Relaxed structures: GeO2

In GeO2, every Ge atom was replaced by Si, Ti or Sn. Each began in the structure of GeO2, and the atoms and the lattice relaxed within its symmetry.

SiO2 (I4/m), held on the lattice of GeO2, relaxed in r2SCAN (VASP):
{"group": "I4/m", "cell": {"a": 9.764, "c": 2.871}, "sites": [["O", "8h", 0.039, 0.6622, 0], ["O", "8h", 0.1594, 0.2192, 0.5], ["Si", "8h", 0.1495, 0.3328, 0]]}

SiO2 (I4/m), held on the lattice of GeO2, relaxed in PBEsol (VASP):
{"group": "I4/m", "cell": {"a": 9.793, "c": 2.879}, "sites": [["O", "8h", 0.0391, 0.6624, 0], ["O", "8h", 0.1592, 0.2189, 0.5], ["Si", "8h", 0.1503, 0.3333, 0]]}
